Relaxed structures from a DFT study of Ga on Ge's site in GeO2 (P3121)

They can include metastable forms and reference structures, such as a clean host or a free molecule. Learned potentials proposed many of the starting structures, and made any amorphous part.

A periodic cell (GaGe53O108, charge +3, atomic moments summing to 1.7 μB), relaxed in r2SCAN:
162
Lattice="7.4813 -4.3193 -11.3487 0 8.6387 -11.3487 7.4813 4.3193 11.3487" pbc="T T T"
O 7.995 2.48 -17.442
Ge 6.282 2.419 -16.989
O 5.711 4 -16.556
O 8.616 5.607 -15.654
O 3.749 5.76 -15.609
O 6.234 1.369 -15.535
Ge 7.233 0.012 -15.136
Ge 9.697 4.34 -15.107
Ge 4.716 4.372 -15.133
O 6.267 7.274 -14.778
O 8.702 2.924 -14.659
O 11.154 7.256 -14.618
O 5.823 4.659 -13.791
O 10.681 4.658 -13.681
O 8.321 0.318 -13.65
Ge 6.514 6.226 -13.384
Ge 8.878 2.07 -13.151
Ge 11.362 6.217 -13.203
O 5.509 1.73 -12.753
O 3 5.978 -12.79
O 8.159 6.004 -12.81
Ge 8.771 -1.009 -12.245
O 5.658 6.907 -12.002
O 7.947 2.747 -11.842
O 10.577 6.935 -11.792
Ge 3.948 6.869 -11.64
Ge 8.893 6.694 -11.358
Ge 6.269 2.474 -11.35
Ge 13.835 6.712 -11.31
Ge 11.368 2.347 -11.24
O 8.267 -0.054 -10.902
O 5.645 4.068 -10.923
O 8.234 8.256 -10.864
O 13.196 8.29 -10.862
O 3.612 8.419 -10.899
O 10.721 3.929 -10.829
O 8.645 5.656 -9.953
O 11.131 1.28 -9.859
O 6.111 1.424 -9.936
O 3.941 6.064 -9.922
O 13.738 5.735 -9.83
Ge 7.199 0.108 -9.483
Ge 4.733 4.5 -9.485
Ge 12.202 8.688 -9.454
Ge 9.699 4.334 -9.444
O 0.902 8.72 -9.436
Ge 7.345 8.733 -9.44
Ga 4.241 8.001 -9.246
O 6.289 -1.342 -9.097
O 1.213 7.595 -9.076
O 8.658 3.008 -8.956
O 3.65 3.207 -8.999
O 11.176 7.348 -8.949
O 6.119 7.502 -8.842
O 8.214 0.402 -8.08
O 5.783 4.781 -8.098
O 13.216 9.071 -8.058
O 10.703 4.713 -8.045
O 8.322 9.048 -8.03
O 3.517 8.806 -7.851
Ge 3.904 2.063 -7.666
Ge 6.4 -2.316 -7.614
Ge 8.889 1.946 -7.564
Ge 11.346 6.274 -7.563
Ge 6.411 6.289 -7.484
O 8.067 -2.57 -7.118
O 10.558 1.695 -7.066
O 5.558 1.823 -7.14
O 8.095 6.129 -7.104
O 13.001 5.964 -7.015
O 3.025 5.787 -6.809
Ge 1.337 5.372 -6.66
O 3.018 2.746 -6.274
O 5.583 -1.553 -6.241
O 8.078 2.643 -6.159
O 10.591 -1.815 -6.099
O 13.034 2.632 -6.135
O 5.525 6.976 -6.138
O 10.569 6.98 -6.14
Ge 8.886 -1.947 -5.689
Ge 3.939 -1.841 -5.682
Ge 1.425 2.286 -5.735
Ge 6.397 2.426 -5.704
Ge 11.352 2.385 -5.646
Ge 8.902 6.753 -5.641
Ge 3.905 6.684 -5.528
O 0.861 4.042 -5.266
O 3.234 -0.297 -5.178
O 8.353 -0.342 -5.202
O 5.783 4.005 -5.205
O 10.73 3.954 -5.155
O 8.202 8.29 -5.166
O 3.237 8.244 -5.128
O 6.191 1.323 -4.342
O 8.655 5.653 -4.289
O 11.17 1.326 -4.243
O 1.246 1.42 -4.229
O 6.165 9.969 -4.245
O 3.737 5.639 -4.119
Ge 7.271 0.021 -3.856
Ge 2.219 -0.008 -3.767
Ge 12.169 -0.047 -3.789
Ge 4.806 4.28 -3.761
Ge 9.688 4.321 -3.777
Ge 7.179 8.616 -3.761
O 3.778 2.888 -3.422
O 13.732 2.966 -3.392
O 8.626 3.014 -3.273
O 6.144 7.275 -3.273
O 11.155 7.357 -3.307
O 8.615 11.658 -3.284
O 13.182 0.342 -2.376
O 8.182 0.378 -2.387
O 10.71 4.712 -2.389
O 8.202 8.987 -2.368
O 3.173 0.358 -2.321
O 5.762 4.627 -2.323
Ge 3.876 1.928 -1.939
Ge 8.811 1.94 -1.883
Ge 13.728 1.929 -1.927
Ge 6.355 6.225 -1.862
Ge 11.309 6.288 -1.902
Ge 8.783 10.57 -1.896
O 5.494 1.654 -1.352
O 10.482 1.703 -1.391
O 0.464 1.868 -1.417
O 8.037 6.033 -1.394
O 2.99 5.95 -1.26
O 5.546 10.277 -1.341
O 2.975 2.917 -0.756
O 12.937 2.739 -0.59
O 7.997 2.599 -0.454
O 5.532 6.899 -0.452
O 10.51 6.993 -0.493
O 8.023 11.266 -0.474
Ge 6.321 2.391 0.019
Ge 11.292 2.437 -0.008
Ge 8.838 6.746 0.005
O 5.657 3.925 0.533
O 10.665 4.004 0.477
O 8.195 8.31 0.509
O 6.15 1.282 1.411
O 11.171 1.389 1.405
O 8.642 5.714 1.425
Ge 9.682 4.377 1.894
Ge 7.2 8.63 1.926
Ge 4.664 4.237 1.965
O 3.687 2.854 2.436
O 8.67 3.043 2.434
O 6.123 7.331 2.414
O 10.741 4.812 3.245
O 5.711 4.652 3.327
O 8.342 8.829 3.279
Ge 8.912 1.999 3.838
Ge 6.303 6.232 3.788
Ge 3.958 1.83 3.863
O 5.678 1.766 4.269
O 10.594 1.764 4.28
O 7.989 5.976 4.279
O 8.117 2.654 5.27
Ge 6.43 2.405 5.723
O 5.765 3.962 6.203

A periodic cell (GaGe53O108, charge +2, atomic moments summing to 0.8 μB), relaxed in r2SCAN:
162
Lattice="7.4813 -4.3193 -11.3487 0 8.6387 -11.3487 7.4813 4.3193 11.3487" pbc="T T T"
Ga 9.095 5.23 -19.975
O 5.862 4.752 -19.522
O 8.08 2.8 -17.904
Ge 6.458 2.46 -17.146
O 5.856 4.003 -16.551
O 8.662 5.563 -15.756
O 6.361 1.407 -15.746
O 3.696 5.592 -15.638
Ge 7.281 0.009 -15.204
Ge 4.772 4.282 -15.166
Ge 9.747 4.295 -15.177
O 8.728 2.923 -14.774
O 11.172 7.29 -14.669
O 6.058 7.361 -14.544
O 8.255 0.362 -13.773
O 5.632 4.714 -13.678
O 10.625 4.704 -13.713
Ge 8.885 1.937 -13.306
Ge 11.288 6.263 -13.239
Ge 6.199 6.294 -13.146
O 5.569 1.701 -12.783
O 2.918 5.937 -12.685
O 7.87 6.054 -12.677
O 8.059 2.716 -11.95
O 10.446 6.983 -11.87
O 5.287 6.957 -11.734
Ge 8.743 -1.851 -11.409
Ge 11.354 2.418 -11.377
Ge 6.404 2.453 -11.426
Ge 13.783 6.737 -11.389
Ge 8.791 6.736 -11.333
Ge 3.727 6.355 -11.216
O 8.202 -0.239 -10.926
O 5.721 3.998 -10.889
O 10.742 3.995 -10.887
O 13.134 8.297 -10.929
O 8.149 8.298 -10.85
O 2.572 7.747 -10.272
O 8.269 -2.901 -10.076
O 11.159 1.371 -9.966
O 6.235 1.485 -9.954
O 8.669 5.67 -9.933
O 13.792 5.768 -9.904
O 3.629 5.404 -9.775
Ge 7.239 0.122 -9.488
Ge 9.74 4.35 -9.475
Ge 12.198 8.69 -9.49
Ge 4.837 4.153 -9.368
Ge 7.19 8.66 -9.412
O 1.777 7.484 -9.23
O 8.704 3.018 -8.978
O 11.175 7.371 -8.956
O 6.117 -1.139 -8.948
O 3.784 2.834 -8.925
O 6.179 7.296 -8.926
O 8.295 0.386 -8.097
O 10.781 4.709 -8.093
O 5.851 4.622 -8.014
O 8.242 9.012 -8.038
O 3.195 9.204 -7.908
Ge 6.291 -2.271 -7.627
Ge 8.915 1.959 -7.581
Ge 6.471 6.213 -7.563
Ge 11.384 6.276 -7.584
Ge 3.927 1.795 -7.505
Ge 1.592 6.071 -7.547
O 8.071 -2.554 -7.198
O 10.589 1.722 -7.103
O 8.149 6.002 -7.096
O 13.081 6.061 -7.149
O 5.607 1.583 -7.035
O 3.233 6.01 -7.05
O 8.08 2.609 -6.164
O 13.075 2.642 -6.169
O 10.606 6.957 -6.156
O 5.582 -1.741 -6.122
O 10.566 -1.536 -6.113
O 3.108 2.561 -6.141
O 5.686 6.901 -6.129
Ge 3.879 -1.95 -5.654
Ge 8.912 -1.887 -5.667
Ge 1.422 2.345 -5.688
Ge 6.415 2.355 -5.66
Ge 11.397 2.401 -5.686
Ge 8.933 6.694 -5.667
Ge 4.037 6.7 -5.591
O 8.095 -0.424 -5.197
O 5.724 3.905 -5.188
O 0.83 3.952 -5.249
O 10.748 3.957 -5.187
O 8.263 8.25 -5.188
O 3.368 8.266 -5.167
O 3.315 -0.372 -5.12
O 1.184 1.286 -4.299
O 11.177 1.319 -4.307
O 3.717 5.598 -4.264
O 8.711 5.644 -4.268
O 6.223 9.948 -4.256
O 6.196 1.355 -4.221
Ge 2.234 -0.022 -3.762
Ge 12.212 -0.008 -3.803
Ge 4.736 4.242 -3.763
Ge 9.731 4.293 -3.781
Ge 7.209 8.559 -3.811
Ge 7.169 -0.019 -3.731
O 13.643 3.054 -3.38
O 11.239 7.239 -3.37
O 8.674 2.973 -3.297
O 6.152 7.24 -3.32
O 8.683 11.568 -3.346
O 3.645 2.958 -3.245
O 8.258 0.328 -2.391
O 13.207 0.398 -2.403
O 5.742 4.622 -2.365
O 10.743 4.654 -2.376
O 8.178 8.936 -2.38
O 3.145 0.339 -2.29
Ge 13.805 1.995 -1.968
Ge 8.844 1.917 -1.89
Ge 6.363 6.201 -1.897
Ge 11.372 6.231 -1.922
Ge 8.751 10.526 -1.933
Ge 3.818 1.908 -1.834
O 0.533 1.81 -1.518
O 10.516 1.689 -1.39
O 3.066 6.032 -1.433
O 8.039 5.959 -1.417
O 5.461 10.274 -1.369
O 5.487 1.637 -1.349
O 7.963 11.299 -0.563
O 8.001 2.601 -0.497
O 13.012 2.675 -0.542
O 5.557 6.935 -0.505
O 10.537 6.972 -0.549
O 2.994 2.522 -0.39
Ge 6.336 2.371 0.019
Ge 11.345 2.436 -0.025
Ge 8.876 6.681 -0.045
O 8.219 8.266 0.395
O 5.697 3.948 0.467
O 10.703 3.997 0.472
O 6.132 1.342 1.447
O 11.194 1.42 1.421
O 8.703 5.693 1.411
Ge 7.232 8.635 1.797
Ge 9.705 4.324 1.893
Ge 4.724 4.37 1.876
O 8.663 2.985 2.369
O 6.188 7.372 2.392
O 3.692 3.065 2.468
O 8.41 8.971 3.112
O 10.707 4.588 3.332
O 5.775 4.72 3.253
Ge 8.909 1.937 3.769
Ge 6.4 6.276 3.77
Ge 4.011 2.063 3.891
O 8.082 6.04 4.229
O 5.663 1.735 4.321
O 10.592 1.698 4.253
O 8.157 2.635 5.214
Ge 6.498 2.403 5.738
O 5.792 3.95 6.179

A periodic cell (GaGe23O48, charge +3, net moment 2 μB), relaxed in HSE06:
72
Lattice="-4.9875 -8.6387 0 -9.9751 0 0 0 0 -11.3487" pbc="T T T"
Ge -11.12 -2.026 -11.274
O -4.233 -4.42 -10.9
O -6.448 -0.252 -10.878
O -9.379 -4.728 -10.821
O -1.841 -0.492 -10.828
O -8.87 -7.36 -10.005
O -6.07 -2.6 -9.923
O -11.283 -3.015 -9.849
O -14.109 -8.56 -9.473
Ge -7.711 -8.533 -9.478
Ge -5.237 -4.131 -9.508
Ge -10.304 -4.381 -9.386
Ga -5.828 -0.643 -9.233
O -6.219 -5.484 -9.058
O -8.804 -0.999 -9.075
O -11.299 -5.705 -8.883
O -3.936 -1.088 -8.83
O -6.733 -8.083 -8.133
O -9.121 -4.016 -8.137
O -4.245 -3.81 -8.121
O -11.514 -8.422 -7.87
Ge -6.06 -6.542 -7.664
Ge -11.099 -6.785 -7.522
Ge -3.662 -2.314 -7.508
O -9.397 -6.856 -7.095
O -4.434 -6.798 -7.147
O -2.004 -2.455 -7.093
Ge -8.676 -3.266 -6.677
O -6.995 -2.893 -6.698
O -6.914 -5.908 -6.266
O -11.925 -6.094 -6.161
O -4.536 -1.658 -6.174
O -9.498 -1.869 -6.103
Ge -13.583 -6.289 -5.703
Ge -8.512 -6.305 -5.744
Ge -1.201 -1.887 -5.653
Ge -6.098 -1.972 -5.492
O -9.121 -4.588 -5.345
O -1.716 -0.317 -5.167
O -4.187 -4.74 -5.114
O -6.776 -0.455 -5.054
O -11.354 -3.06 -4.363
O -13.826 -7.346 -4.339
O -8.7 -7.244 -4.305
O -6.054 -2.951 -4.044
Ge -10.242 -4.284 -3.867
Ge -7.727 -8.607 -3.802
Ge -5.22 -4.432 -3.772
Ge -7.839 -0.001 -3.755
O -11.093 -5.74 -3.527
O -3.658 -1.408 -3.413
O -6.35 -5.622 -3.261
O -8.86 -1.309 -3.239
O -9.236 -3.937 -2.51
O -11.864 -8.181 -2.372
O -6.826 -8.25 -2.36
O -4.112 -4.072 -2.302
Ge -11.132 -6.652 -2.022
Ge -3.509 -2.345 -1.969
Ge -6.284 -6.685 -1.868
Ge -8.707 -2.395 -1.89
O -9.557 -6.936 -1.387
O -4.61 -6.739 -1.371
O -7.055 -2.671 -1.384
O -1.947 -2.693 -1.34
O -12.037 -5.674 -0.875
Ge -3.737 -5.336 -0.907
O -4.474 -1.709 -0.712
O -7.108 -6.009 -0.503
O -9.493 -1.796 -0.466
Ge -6.142 -1.777 -0.252
Ge -8.756 -6.246 -0.01

A periodic cell (GaGe23O48, charge +2, net moment 1 μB), relaxed in HSE06:
72
Lattice="-4.9875 -8.6387 0 -9.9751 0 0 0 0 -11.3487" pbc="T T T"
Ge -6.262 -2.253 -11.287
O -9.256 -4.725 -10.929
O -4.286 -4.605 -10.893
O -1.882 -0.379 -10.886
O -7.442 -0.877 -10.25
O -14.073 -7.174 -10.078
O -8.766 -7.273 -9.92
O -11.119 -2.876 -9.944
O -6.327 -3.144 -9.84
Ge -7.763 -8.613 -9.453
Ge -10.187 -4.274 -9.544
Ge -5.165 -4.382 -9.408
O -8.218 -1.112 -9.228
O -6.246 -5.614 -8.858
O -3.774 -1.287 -8.907
O -11.176 -5.499 -8.834
Ga -13.277 -7.714 -8.636
O -9.007 -3.903 -8.277
O -6.627 -8.274 -8.143
O -4.138 -3.948 -8.082
O -11.67 -8.03 -7.981
Ge -6.106 -6.734 -7.559
Ge -8.384 -2.506 -7.571
Ge -3.537 -2.391 -7.58
Ge -10.898 -6.565 -7.472
O -4.332 -6.949 -7.172
O -1.872 -2.62 -7.148
O -6.768 -2.545 -7.078
O -9.261 -6.855 -7.028
O -9.399 -1.569 -6.54
O -6.778 -6.14 -6.089
O -11.842 -5.917 -6.138
O -4.316 -1.772 -6.146
Ge -10.995 -1.937 -5.801
Ge -13.46 -6.265 -5.65
Ge -8.441 -6.315 -5.578
Ge -5.954 -1.929 -5.622
O -1.673 -0.454 -5.187
O -9.091 -4.769 -5.138
O -4.23 -4.798 -5.136
O -6.591 -0.405 -5.113
O -13.714 -7.443 -4.42
O -6.258 -3.07 -4.357
O -11.082 -3.014 -4.445
O -8.684 -7.422 -4.279
Ge -10.202 -4.381 -3.843
Ge -5.28 -4.389 -3.79
Ge -2.679 -0.11 -3.79
Ge -7.672 -0.04 -3.789
O -8.69 -1.39 -3.39
O -11.254 -5.666 -3.316
O -6.343 -5.675 -3.318
O -3.785 -1.344 -3.255
O -6.682 -8.319 -2.42
O -9.34 -3.937 -2.401
O -4.417 -3.9 -2.355
O -11.81 -8.226 -2.344
Ge -8.76 -2.374 -1.962
Ge -11.142 -6.679 -1.89
Ge -6.163 -6.733 -1.935
Ge -3.796 -2.36 -1.844
O -4.484 -6.816 -1.502
O -9.517 -6.973 -1.356
O -7.157 -2.651 -1.318
O -2.193 -2.668 -1.267
O -9.616 -1.616 -0.662
O -6.994 -6.088 -0.546
O -11.996 -6.049 -0.497
O -4.744 -1.662 -0.496
Ge -3.708 -6.171 -0.094
Ge -8.635 -6.294 -0.02
Ge -1.235 -1.9 -0.044

A periodic cell (GaGe23O48, charge +1), relaxed in HSE06:
72
Lattice="-4.9875 -8.6387 0 -9.9751 0 0 0 0 -11.3487" pbc="T T T"
Ge -6.409 -2.081 -11.168
O -9.256 -4.717 -10.916
O -4.328 -4.566 -10.93
O -1.899 -0.386 -10.868
O -7.317 -0.779 -10.208
O -14.035 -7.061 -10.023
O -11.201 -2.935 -9.968
O -8.757 -7.259 -9.905
O -6.414 -3.171 -9.84
Ge -10.176 -4.255 -9.519
Ge -7.758 -8.599 -9.429
Ge -5.207 -4.355 -9.439
O -8.347 -1.139 -9.236
O -6.244 -5.615 -8.855
O -3.785 -1.249 -8.864
Ga -13.157 -7.859 -8.756
O -11.13 -5.525 -8.832
O -9.033 -3.81 -8.266
O -6.597 -8.275 -8.144
O -4.152 -3.927 -8.123
O -11.644 -8.043 -7.872
Ge -8.34 -2.34 -7.74
Ge -6.021 -6.744 -7.576
Ge -3.542 -2.393 -7.572
Ge -10.879 -6.558 -7.442
O -4.267 -6.963 -7.197
O -1.871 -2.625 -7.163
O -6.769 -2.512 -7.103
O -9.231 -6.848 -7.021
O -9.379 -1.538 -6.577
O -6.716 -6.189 -6.092
O -11.813 -5.88 -6.114
O -4.315 -1.815 -6.118
Ge -10.943 -1.95 -5.839
Ge -13.442 -6.282 -5.681
Ge -8.378 -6.339 -5.582
Ge -5.974 -1.952 -5.639
O -1.681 -0.512 -5.169
O -9.02 -4.8 -5.114
O -4.218 -4.823 -5.132
O -6.549 -0.426 -5.061
O -11.032 -3.046 -4.492
O -13.688 -7.452 -4.435
O -6.28 -3.112 -4.386
O -8.651 -7.447 -4.287
Ge -10.16 -4.399 -3.859
Ge -5.284 -4.407 -3.802
Ge -2.689 -0.16 -3.778
Ge -7.668 -0.051 -3.777
O -8.699 -1.389 -3.372
O -11.223 -5.677 -3.329
O -6.337 -5.705 -3.326
O -3.846 -1.328 -3.203
O -6.68 -8.346 -2.418
O -9.338 -3.938 -2.397
O -4.459 -3.894 -2.355
O -11.834 -8.21 -2.322
Ge -6.168 -6.755 -1.937
Ge -11.149 -6.665 -1.888
Ge -8.765 -2.374 -1.938
Ge -3.915 -2.343 -1.779
O -4.494 -6.831 -1.479
O -9.535 -6.974 -1.33
O -7.186 -2.613 -1.258
O -2.291 -2.646 -1.248
O -9.684 -1.634 -0.672
O -7.005 -6.104 -0.555
O -12.012 -5.995 -0.522
O -4.838 -1.629 -0.439
Ge -3.718 -6.128 -0.094
Ge -8.64 -6.284 -0.005
Ge -1.291 -1.921 -0.038

A periodic cell (GaGe23O48, net moment 1 μB), relaxed in HSE06:
72
Lattice="-4.9875 -8.6387 0 -9.9751 0 0 0 0 -11.3487" pbc="T T T"
Ge -11.076 -1.973 -11.326
Ge -6.063 -1.933 -11.338
O -4.252 -4.645 -10.869
O -9.217 -4.742 -10.832
O -6.659 -0.359 -10.781
O -1.714 -0.431 -10.824
O -8.718 -7.346 -9.991
O -13.878 -7.233 -10.005
O -11.249 -3.058 -9.976
O -6.24 -2.972 -9.961
Ge -7.688 -8.637 -9.458
Ge -10.203 -4.343 -9.455
Ge -5.217 -4.291 -9.464
Ga -7.949 -0.002 -9.468
O -11.227 -5.664 -8.957
O -6.26 -5.577 -8.94
O -8.891 -1.398 -8.905
O -3.727 -1.294 -8.927
O -11.649 -8.27 -8.137
O -6.71 -8.203 -8.088
O -4.231 -3.896 -8.084
O -9.242 -3.989 -8.046
Ge -11.048 -6.69 -7.573
Ge -6.09 -6.662 -7.589
Ge -8.641 -2.423 -7.558
Ge -3.613 -2.362 -7.557
O -4.448 -6.906 -7.07
O -6.983 -2.625 -7.051
O -9.419 -6.93 -7.046
O -1.983 -2.618 -7.02
O -11.932 -6.102 -6.199
O -6.931 -6.03 -6.196
O -4.489 -1.707 -6.201
O -9.447 -1.798 -6.136
Ge -13.588 -6.275 -5.681
Ge -8.567 -6.266 -5.672
Ge -6.131 -1.959 -5.692
Ge -11.096 -1.974 -5.648
O -9.214 -4.743 -5.15
O -4.203 -4.73 -5.156
O -6.748 -0.415 -5.172
O -1.723 -0.424 -5.15
O -13.739 -7.342 -4.316
O -8.72 -7.336 -4.309
O -11.243 -3.038 -4.274
O -6.238 -3.005 -4.304
Ge -12.709 -8.636 -3.784
Ge -7.698 -8.636 -3.783
Ge -10.195 -4.328 -3.772
Ge -5.208 -4.304 -3.792
O -11.224 -5.627 -3.261
O -6.251 -5.597 -3.289
O -3.728 -1.302 -3.261
O -8.747 -1.293 -3.25
O -11.731 -8.218 -2.401
O -6.712 -8.208 -2.416
O -9.187 -3.903 -2.411
O -4.224 -3.89 -2.416
Ge -11.116 -6.677 -1.874
Ge -6.105 -6.66 -1.916
Ge -8.593 -2.36 -1.883
Ge -3.579 -2.367 -1.892
O -9.472 -6.927 -1.37
O -4.457 -6.841 -1.428
O -1.943 -2.604 -1.37
O -6.939 -2.536 -1.365
O -11.968 -6.013 -0.515
O -6.968 -6.021 -0.543
O -9.433 -1.734 -0.494
O -4.432 -1.702 -0.52
Ge -8.6 -6.276 -0.011
Ge -3.651 -6.213 -0.007

A periodic cell (GaGe23O48, charge -1), relaxed in HSE06:
72
Lattice="-4.9875 -8.6387 0 -9.9751 0 0 0 0 -11.3487" pbc="T T T"
Ge -8.61 -6.271 -11.347
Ge -3.649 -6.257 -11.318
Ge -11.085 -1.987 -11.325
O -4.265 -4.677 -10.883
O -6.734 -0.351 -10.914
O -9.227 -4.743 -10.806
O -1.728 -0.442 -10.827
O -13.835 -7.253 -9.954
O -8.716 -7.339 -9.98
O -11.257 -3.073 -9.976
O -6.251 -2.964 -9.99
Ga -12.767 -8.637 -9.457
Ge -7.692 -8.637 -9.458
Ge -5.234 -4.275 -9.496
Ge -10.222 -4.361 -9.42
O -8.845 -1.382 -8.958
O -11.235 -5.673 -8.925
O -6.267 -5.564 -8.939
O -3.725 -1.299 -8.936
O -6.716 -8.194 -8.089
O -4.24 -3.893 -8.11
O -11.716 -8.286 -8.005
O -9.254 -3.959 -8.033
Ge -11.109 -6.763 -7.558
Ge -6.094 -6.65 -7.59
Ge -8.636 -2.381 -7.596
Ge -3.621 -2.366 -7.568
O -9.445 -6.918 -7.044
O -4.467 -6.9 -7.05
O -6.995 -2.64 -7.044
O -1.987 -2.605 -7.034
O -11.934 -6.035 -6.183
O -6.95 -6.033 -6.197
O -9.448 -1.77 -6.161
O -4.49 -1.724 -6.203
Ge -13.575 -6.266 -5.682
Ge -8.592 -6.266 -5.685
Ge -11.09 -1.974 -5.663
Ge -6.141 -1.95 -5.705
O -4.227 -4.729 -5.164
O -9.203 -4.739 -5.129
O -6.732 -0.417 -5.147
O -1.73 -0.432 -5.149
O -13.737 -7.337 -4.314
O -8.721 -7.335 -4.309
O -11.242 -3.04 -4.293
O -6.245 -3.005 -4.316
Ge -10.208 -4.336 -3.769
Ge -5.221 -4.303 -3.799
Ge -7.728 0 -3.784
Ge -2.72 0 -3.783
O -11.23 -5.636 -3.252
O -6.25 -5.602 -3.276
O -8.747 -1.303 -3.254
O -3.732 -1.305 -3.259
O -11.72 -8.222 -2.421
O -6.719 -8.206 -2.417
O -9.218 -3.909 -2.402
O -4.218 -3.898 -2.437
Ge -11.129 -6.689 -1.861
Ge -6.102 -6.666 -1.903
Ge -8.589 -2.373 -1.884
Ge -3.607 -2.371 -1.881
O -9.478 -6.916 -1.363
O -4.461 -6.871 -1.402
O -6.949 -2.607 -1.382
O -1.966 -2.606 -1.368
O -11.984 -6.001 -0.522
O -6.976 -6.034 -0.533
O -9.457 -1.74 -0.517
O -4.461 -1.718 -0.524
Ge -6.125 -1.874 -0.009

A periodic cell (GaGe23O48, net moment 1 μB), relaxed in HSE06:
72
Lattice="-4.9875 -8.6387 0 -9.9751 0 0 0 0 -11.3487" pbc="T T T"
Ge -11.084 -1.97 -11.312
O -4.271 -4.665 -10.871
O -9.215 -4.736 -10.813
O -6.721 -0.427 -10.819
O -1.729 -0.428 -10.82
O -8.74 -7.353 -9.996
O -13.872 -7.262 -10.024
O -11.252 -3.065 -9.973
O -6.236 -2.992 -9.957
Ge -7.702 -8.634 -9.453
Ge -10.218 -4.357 -9.433
Ge -5.21 -4.316 -9.448
Ga -12.925 -8.584 -9.307
O -11.233 -5.674 -8.946
O -6.263 -5.588 -8.922
O -8.864 -1.417 -8.929
O -3.735 -1.305 -8.943
O -11.643 -8.281 -8.086
O -6.716 -8.208 -8.086
O -4.221 -3.902 -8.082
O -9.254 -3.986 -8.032
Ge -11.07 -6.742 -7.572
Ge -6.1 -6.671 -7.566
Ge -8.645 -2.424 -7.557
Ge -3.615 -2.359 -7.561
O -9.42 -6.923 -7.051
O -4.451 -6.911 -7.068
O -6.99 -2.633 -7.041
O -1.981 -2.597 -7.034
O -11.924 -6.065 -6.2
O -6.939 -6.039 -6.178
O -4.488 -1.714 -6.202
O -9.451 -1.771 -6.147
Ge -13.567 -6.274 -5.687
Ge -8.588 -6.263 -5.679
Ge -11.099 -1.961 -5.658
Ge -6.133 -1.951 -5.694
O -4.209 -4.734 -5.165
O -1.733 -0.415 -5.154
O -9.209 -4.731 -5.145
O -6.732 -0.415 -5.143
O -13.733 -7.338 -4.317
O -8.733 -7.322 -4.302
O -11.25 -3.027 -4.286
O -6.234 -3.005 -4.308
Ge -12.715 -8.637 -3.78
Ge -7.708 -8.622 -3.788
Ge -10.217 -4.33 -3.788
Ge -5.21 -4.31 -3.805
O -11.243 -5.632 -3.273
O -6.257 -5.592 -3.282
O -8.759 -1.299 -3.263
O -3.736 -1.289 -3.263
O -11.755 -8.217 -2.382
O -6.724 -8.203 -2.416
O -9.235 -3.912 -2.405
O -4.23 -3.887 -2.423
Ge -11.122 -6.672 -1.883
Ge -6.113 -6.658 -1.914
Ge -8.641 -2.367 -1.9
Ge -3.578 -2.365 -1.909
O -9.483 -6.92 -1.365
O -4.463 -6.85 -1.43
O -6.983 -2.568 -1.39
O -1.952 -2.595 -1.361
O -11.972 -6.021 -0.513
O -6.975 -6.023 -0.537
O -9.446 -1.72 -0.502
O -4.456 -1.712 -0.537
Ge -8.609 -6.269 -0.005
Ge -3.654 -6.225 -0.014
Ge -6.068 -2.04 -0.032

A periodic cell (GaGe23O48, charge +1, net moment 2 μB), relaxed in HSE06:
72
Lattice="-4.9875 -8.6387 0 -9.9751 0 0 0 0 -11.3487" pbc="T T T"
Ge -1.14 -1.963 -11.333
O -9.26 -4.747 -10.86
O -4.284 -4.637 -10.861
O -6.709 -0.45 -10.763
O -1.749 -0.421 -10.838
O -13.937 -7.292 -10.116
O -8.73 -7.325 -9.968
O -6.275 -2.982 -9.953
O -11.236 -3.019 -9.948
Ge -7.698 -8.621 -9.453
Ge -10.244 -4.364 -9.482
Ge -5.231 -4.302 -9.437
Ga -12.835 -8.39 -9.317
O -11.235 -5.655 -8.902
O -6.272 -5.579 -8.915
O -3.741 -1.281 -8.939
O -8.905 -1.261 -8.736
O -9.157 -3.963 -8.154
O -6.663 -8.219 -8.109
O -4.237 -3.881 -8.08
O -11.629 -8.247 -8.036
Ge -6.073 -6.676 -7.574
Ge -3.613 -2.345 -7.569
Ge -11.03 -6.708 -7.513
Ge -8.608 -2.532 -7.404
O -4.402 -6.905 -7.118
O -9.376 -6.895 -7.038
O -6.945 -2.612 -7.007
O -1.975 -2.601 -7.044
O -11.902 -6.038 -6.159
O -6.893 -6.049 -6.17
O -9.485 -1.744 -6.152
O -4.458 -1.678 -6.197
Ge -13.559 -6.272 -5.696
Ge -8.539 -6.255 -5.654
Ge -1.174 -1.967 -5.64
Ge -6.077 -1.919 -5.637
O -9.182 -4.708 -5.167
O -4.223 -4.742 -5.18
O -6.729 -0.405 -5.106
O -1.747 -0.414 -5.145
O -13.762 -7.352 -4.347
O -8.725 -7.307 -4.283
O -11.256 -3.051 -4.29
O -6.219 -3.003 -4.293
Ge -12.744 -8.627 -3.757
Ge -7.719 -8.623 -3.773
Ge -10.201 -4.342 -3.792
Ge -5.217 -4.335 -3.809
O -11.216 -5.651 -3.278
O -6.303 -5.59 -3.303
O -8.796 -1.29 -3.252
O -3.753 -1.297 -3.269
O -6.725 -8.218 -2.406
O -9.226 -3.915 -2.411
O -4.231 -3.915 -2.427
O -11.814 -8.206 -2.34
Ge -11.133 -6.672 -1.872
Ge -6.144 -6.653 -1.934
Ge -8.658 -2.364 -1.893
Ge -3.586 -2.387 -1.928
O -4.477 -6.792 -1.485
O -1.956 -2.615 -1.378
O -6.989 -2.548 -1.408
O -9.506 -6.97 -1.343
O -11.985 -6.002 -0.502
O -6.988 -6.018 -0.547
O -9.448 -1.753 -0.461
O -4.452 -1.737 -0.54
Ge -3.687 -6.181 -0.064
Ge -6.062 -2.066 -0.051
Ge -8.617 -6.283 -0.013
